Relaxed structures: SrGa4O7

In SrGa4O7, one O atom in 14 (site 4 of 4) was replaced by H, As or Br. All runs used one cell of 24 atoms, in which the atoms and the lattice relaxed.

SrGa4O7 (C2/c), relaxed in r2SCAN:
{"group": "C2/c", "cell": {"a": 13.489, "b": 9.215, "c": 5.712, "beta": 105.83}, "sites": [["Ga", "8f", 0.1194, 0.4396, 0.7592], ["Ga", "8f", 0.1684, 0.0881, 0.7971], ["O", "4e", 0, 0.4651, 0.25], ["O", "8f", 0.1162, 0.0455, 0.0528], ["O", "8f", 0.1206, 0.2576, 0.6465], ["O", "8f", 0.1887, 0.4374, 0.0944], ["Sr", "4e", 0, 0.1866, 0.25]]}

H substituting for O (site 4 of 4) in SrGa4O7 (C2/c), 1 in 14, relaxed in r2SCAN:
24
Lattice="-1.6202 -0.0271 5.4668 6.822 -4.6562 -0.0378 6.8303 4.6686 -0.0814" pbc="T T T"
O 1.506 -0.359 0.246
O 9.25 0.647 0.264
O 8.247 -2.24 0.735
Ga 7.86 -0.487 0.7
Ga 10.947 0.824 0.991
Ga 4.796 -0.601 1.334
Sr 6.428 3.085 1.298
Ga 1.839 0.859 1.611
O 6.472 0.215 1.704
O 4.572 -2.285 1.924
O 3.609 0.567 2.207
O 11.301 -0.364 2.393
O 0.718 0.431 3.003
H 8.569 -0.649 3.388
O 7.477 2.301 3.368
Ga 7.225 0.542 3.706
Ga 10.191 -0.891 3.769
Ga 3.956 0.541 4.039
Sr 5.554 -3.101 4.052
Ga 1.028 -0.836 4.348
O 5.604 -0.332 4.332
O 3.905 2.225 4.653
O 2.795 -0.6 4.961
O 10.539 0.33 5.148

H substituting for O (site 4 of 4) in SrGa4O7 (C2/c), 1 in 14, relaxed in PBEsol:
24
Lattice="-1.6244 -0.0321 5.4608 6.8129 -4.642 -0.0413 6.8406 4.6828 -0.0876" pbc="T T T"
O 1.486 -0.371 0.245
O 9.253 0.669 0.243
O 8.239 -2.238 0.703
Ga 7.864 -0.478 0.692
Ga 10.952 0.852 0.982
Ga 4.801 -0.596 1.342
Sr 6.432 3.112 1.288
Ga 1.834 0.853 1.611
O 6.482 0.236 1.709
O 4.567 -2.281 1.947
O 3.612 0.59 2.202
O 11.314 -0.348 2.38
O 0.697 0.436 3.001
O 7.489 2.32 3.329
H 8.568 -0.624 3.354
Ga 7.218 0.565 3.69
Ga 10.19 -0.862 3.755
Sr 5.542 -3.101 4.049
Ga 3.948 0.553 4.042
Ga 1.023 -0.839 4.344
O 5.604 -0.33 4.315
O 3.884 2.24 4.667
O 2.798 -0.615 4.956
O 10.553 0.361 5.135

As substituting for O (site 4 of 4) in SrGa4O7 (C2/c), 1 in 14, spin-polarized, relaxed in r2SCAN:
24
Lattice="-1.6409 0.0153 5.4877 6.9449 -4.6953 -0.0679 6.9283 4.6698 -0.0465" pbc="T T T"
O 1.58 -0.333 0.21
O 9.352 0.623 0.439
O 8.276 -2.283 0.654
Ga 7.889 -0.502 0.819
Ga 11.142 0.818 0.982
Ga 4.79 -0.521 1.309
Sr 6.597 3.052 1.382
O 6.417 0.32 1.574
Ga 1.834 0.876 1.598
O 4.619 -2.235 1.822
O 3.603 0.598 2.252
O 11.615 -0.3 2.387
O 0.666 0.266 2.873
As 8.363 -1.483 3.422
O 7.687 2.27 3.485
Ga 10.571 -0.865 3.79
Sr 5.687 -3.066 3.953
Ga 7.356 0.58 3.973
Ga 4.074 0.678 4.072
Ga 1.059 -0.793 4.336
O 5.653 -0.241 4.423
O 4.44 2.348 4.602
O 2.781 -0.338 4.965
O 10.734 0.408 5.159

As substituting for O (site 4 of 4) in SrGa4O7 (C2/c), 1 in 14, spin-polarized, relaxed in PBEsol:
24
Lattice="-1.6304 0.0209 5.4415 6.9765 -4.7339 -0.0492 6.9042 4.626 -0.0352" pbc="T T T"
O 1.538 -0.323 0.204
O 9.354 0.629 0.429
O 8.535 -2.271 0.606
Ga 7.935 -0.533 0.866
Ga 11.136 0.745 0.999
Ga 4.815 -0.572 1.335
Sr 6.553 3.04 1.38
O 6.43 0.309 1.59
Ga 1.865 0.883 1.588
O 4.696 -2.289 1.857
O 3.615 0.548 2.258
O 11.606 -0.392 2.396
O 0.657 0.291 2.848
As 8.31 -1.569 3.369
O 7.66 2.242 3.425
Ga 10.53 -0.961 3.783
Ga 7.348 0.539 3.909
Sr 5.7 -3.135 3.962
Ga 4.083 0.629 4.078
Ga 1.052 -0.796 4.304
O 5.66 -0.307 4.419
O 4.403 2.314 4.595
O 2.781 -0.397 4.95
O 10.743 0.33 5.137

Br substituting for O (site 4 of 4) in SrGa4O7 (C2/c), 1 in 14, relaxed in r2SCAN:
24
Lattice="-1.6587 -0.0534 5.49 6.8648 -4.6135 -0.0528 6.9959 4.8082 -0.1055" pbc="T T T"
O 1.512 -0.316 0.168
O 9.29 0.8 0.305
O 8.165 -2.185 0.665
Ga 7.901 -0.398 0.754
Ga 11.073 1.03 0.881
Ga 4.821 -0.469 1.344
Sr 6.704 3.198 1.317
Ga 1.801 0.891 1.563
O 4.57 -2.202 1.814
O 6.508 0.361 1.773
O 3.567 0.644 2.228
O 11.512 -0.173 2.264
O 0.638 0.313 2.884
O 7.826 2.393 3.388
Br 8.455 -1.451 3.664
Ga 10.722 -0.748 3.779
Ga 7.107 0.801 3.833
Sr 5.578 -2.987 3.971
Ga 4.001 0.678 4.044
Ga 1.049 -0.796 4.333
O 5.597 -0.261 4.389
O 4.575 2.338 4.522
O 2.751 -0.3 5.006
O 10.701 0.533 5.089

Br substituting for O (site 4 of 4) in SrGa4O7 (C2/c), 1 in 14, relaxed in PBEsol:
24
Lattice="-1.6582 -0.0573 5.4792 6.8732 -4.6098 -0.0462 7.0021 4.801 -0.1063" pbc="T T T"
O 1.495 -0.331 0.182
O 9.304 0.802 0.298
O 8.2 -2.193 0.631
Ga 7.918 -0.405 0.761
Ga 11.09 1.022 0.883
Sr 6.707 3.209 1.317
Ga 4.832 -0.479 1.357
Ga 1.805 0.891 1.569
O 4.586 -2.213 1.845
O 6.52 0.37 1.775
O 3.576 0.651 2.228
O 11.547 -0.19 2.26
O 0.626 0.329 2.892
O 7.822 2.394 3.357
Br 8.459 -1.432 3.615
Ga 10.731 -0.756 3.774
Ga 7.107 0.799 3.82
Sr 5.585 -3 3.972
Ga 4.001 0.669 4.05
Ga 1.041 -0.799 4.334
O 5.603 -0.278 4.378
O 4.569 2.331 4.542
O 2.755 -0.329 5.004
O 10.727 0.541 5.077
